Crystal record: Hf2PSe2 (R-3m)

The starting structure is a calculated one from the Alexandria database (agm002233625).

How was it computed?
We optimised the atoms and lattice with plane-wave r2SCAN+D3(BJ) in our DFT code, keeping the symmetry. For comparison we relaxed it with rVV10 (our DFT code).

Computing times, on virtual CPUs of a shared AMD EPYC server
Method | k-points | One run
r2SCAN+D3(BJ) (our DFT code) | 11×11×11 | 85 s on 1 CPU
r2SCAN+D3(BJ) (VASP) | 11×11×11 | not given
rVV10 (our DFT code) | 11×11×11 | 57 s on 1 CPU
r2SCAN (VASP) | 11×11×11 | not given
OFR2 (VASP) | 11×11×11 | not given
HSE06+D3(BJ) (our DFT code) | 10×10×10 | 34 s on 16 CPUs
One run is the wall time to compute the 5-atom cell from scratch, at fixed geometry with those k-points, plus any analysis of its bands, orbitals and charges, which differs between methods.

The formation energy's elemental references include orthorhombic P. The density of states is a broadened average over interpolated bands, and can be 20% or more from the value at the Fermi level itself.

Where are the atoms?
The crystal is trigonal (R-3m). Its primitive cell in fractional coordinates:
a, b, c = 3.695, 3.695, 9.463 Å; α, β, γ = 101.26°, 90°, 60°
P 0 0 0
Se 0.2216 0.5568 0.3352
Se 0.7784 0.4432 0.6648
Hf 0.3876 0.2248 0.8372
Hf 0.6124 0.7752 0.1628

What does the calculation predict?
Property | Method and value
Formation energy (eV/atom) | r2SCAN+D3(BJ) gives −1.506, rVV10 gives −1.245
Volume per atom (Å³) | r2SCAN+D3(BJ) gives 21.80, rVV10 gives 22.46
Bulk modulus (GPa) | rVV10 gives 51
Density of states at E_F (states/eV per atom) | r2SCAN+D3(BJ) gives 0.28, rVV10 gives 0.31
Shear modulus (GPa) | rVV10 gives 31
Highest phonon at Γ (cm⁻¹) | rVV10 gives 354

It has no band gap in r2SCAN+D3(BJ), and the states at the Fermi level are mainly Hf d. It has none in HSE06+D3(BJ) either.

What is known of its stability?
At 0 K, rVV10 finds no imaginary vibration at the zone centre.